Relaxed structures: TiCo6Al5

In TiCo6Al5, every Al atom was replaced by Si, Ge or Pt. Each began in the structure of TiCo6Al5, and the atoms and the lattice relaxed within its symmetry.

TiCo6Al5 (Cmmm), relaxed in PBEsol:
{"group": "Cmmm", "cell": {"a": 4.013, "b": 12.036, "c": 5.7}, "sites": [["Al", "2d", 0, 0, 0.5], ["Al", "4i", 0, 0.3324, 0], ["Al", "4j", 0, 0.334, 0.5], ["Co", "4l", 0, 0.5, 0.251], ["Co", "8n", 0, 0.1668, 0.2514], ["Ti", "2a", 0, 0, 0]]}

TiCo6Al5 (Cmmm), relaxed in r2SCAN+rVV10:
{"group": "Cmmm", "cell": {"a": 4.01, "b": 12.029, "c": 5.694}, "sites": [["Al", "2d", 0, 0, 0.5], ["Al", "4i", 0, 0.3319, 0], ["Al", "4j", 0, 0.3339, 0.5], ["Co", "4l", 0, 0.5, 0.251], ["Co", "8n", 0, 0.1668, 0.2515], ["Ti", "2a", 0, 0, 0]]}

TiCo6Al5 (Cmmm), relaxed in HSE06:
{"group": "Cmmm", "cell": {"a": 3.99, "b": 11.997, "c": 5.691}, "sites": [["Al", "2d", 0, 0, 0.5], ["Al", "4i", 0, 0.3317, 0], ["Al", "4j", 0, 0.3335, 0.5], ["Co", "4l", 0, 0.5, 0.2509], ["Co", "8n", 0, 0.1665, 0.2515], ["Ti", "2a", 0, 0, 0]]}

TiCo6Al5 (Cmmm), relaxed in HSEsol:
{"group": "Cmmm", "cell": {"a": 3.962, "b": 11.909, "c": 5.649}, "sites": [["Al", "2d", 0, 0, 0.5], ["Al", "4i", 0, 0.3317, 0], ["Al", "4j", 0, 0.3336, 0.5], ["Co", "4l", 0, 0.5, 0.2507], ["Co", "8n", 0, 0.1664, 0.2514], ["Ti", "2a", 0, 0, 0]]}

TiCo6Si5 (Cmmm), spin-polarized, relaxed in HSE06:
{"group": "Cmmm", "cell": {"a": 3.936, "b": 11.911, "c": 5.571}, "sites": [["Co", "4l", 0, 0.5, 0.2622], ["Co", "8n", 0, 0.1709, 0.2537], ["Si", "2d", 0, 0, 0.5], ["Si", "4i", 0, 0.3368, 0], ["Si", "4j", 0, 0.3317, 0.5], ["Ti", "2a", 0, 0, 0]]}

TiCo6Si5 (Cmmm), spin-polarized, relaxed in HSEsol:
{"group": "Cmmm", "cell": {"a": 3.905, "b": 11.799, "c": 5.531}, "sites": [["Co", "4l", 0, 0.5, 0.2624], ["Co", "8n", 0, 0.1707, 0.2538], ["Si", "2d", 0, 0, 0.5], ["Si", "4i", 0, 0.3364, 0], ["Si", "4j", 0, 0.3319, 0.5], ["Ti", "2a", 0, 0, 0]]}

TiCo6Ge5 (Cmmm), spin-polarized, relaxed in PBEsol:
{"group": "Cmmm", "cell": {"a": 4.069, "b": 12.322, "c": 5.709}, "sites": [["Co", "4l", 0, 0.5, 0.2603], ["Co", "8n", 0, 0.1709, 0.2465], ["Ge", "2d", 0, 0, 0.5], ["Ge", "4i", 0, 0.3415, 0], ["Ge", "4j", 0, 0.3331, 0.5], ["Ti", "2a", 0, 0, 0]]}

TiCo6Ge5 (Cmmm), spin-polarized, relaxed in HSEsol:
{"group": "Cmmm", "cell": {"a": 3.945, "b": 12.76, "c": 5.712}, "sites": [["Co", "4l", 0, 0.5, 0.2563], ["Co", "8n", 0, 0.1668, 0.2477], ["Ge", "2d", 0, 0, 0.5], ["Ge", "4i", 0, 0.3439, 0], ["Ge", "4j", 0, 0.332, 0.5], ["Ti", "2a", 0, 0, 0]]}

TiCo6Pt5 (Cmmm), spin-polarized, relaxed in PBEsol:
{"group": "Cmmm", "cell": {"a": 3.744, "b": 11.204, "c": 7.312}, "sites": [["Co", "4l", 0, 0.5, 0.2531], ["Co", "8n", 0, 0.1667, 0.2488], ["Pt", "2d", 0, 0, 0.5], ["Pt", "4i", 0, 0.3383, 0], ["Pt", "4j", 0, 0.3334, 0.5], ["Ti", "2a", 0, 0, 0]]}

TiCo6Pt5 (Cmmm), spin-polarized, relaxed in r2SCAN+rVV10 (doubtful):
{"group": "Cmmm", "cell": {"a": 3.778, "b": 11.144, "c": 7.506}, "sites": [["Co", "4l", 0, 0.5, 0.2563], ["Co", "8n", 0, 0.1652, 0.25], ["Pt", "2d", 0, 0, 0.5], ["Pt", "4i", 0, 0.3374, 0], ["Pt", "4j", 0, 0.3327, 0.5], ["Ti", "2a", 0, 0, 0]]}

TiCo6Pt5 (Cmmm), held on the lattice of TiCo6Al5, spin-polarized, relaxed in r2SCAN (doubtful):
{"group": "Cmmm", "cell": {"a": 4.018, "b": 12.052, "c": 5.707}, "sites": [["Co", "4l", 0, 0.5, 0.2421], ["Co", "8n", 0, 0.162, 0.2452], ["Pt", "2d", 0, 0, 0.5], ["Pt", "4i", 0, 0.3325, 0], ["Pt", "4j", 0, 0.3332, 0.5], ["Ti", "2a", 0, 0, 0]]}

TiCo6Pt5 (Cmmm), held on the lattice of TiCo6Al5, spin-polarized, relaxed in PBEsol:
{"group": "Cmmm", "cell": {"a": 4.013, "b": 12.036, "c": 5.7}, "sites": [["Co", "4l", 0, 0.5, 0.2404], ["Co", "8n", 0, 0.161, 0.2431], ["Pt", "2d", 0, 0, 0.5], ["Pt", "4i", 0, 0.3306, 0], ["Pt", "4j", 0, 0.3325, 0.5], ["Ti", "2a", 0, 0, 0]]}
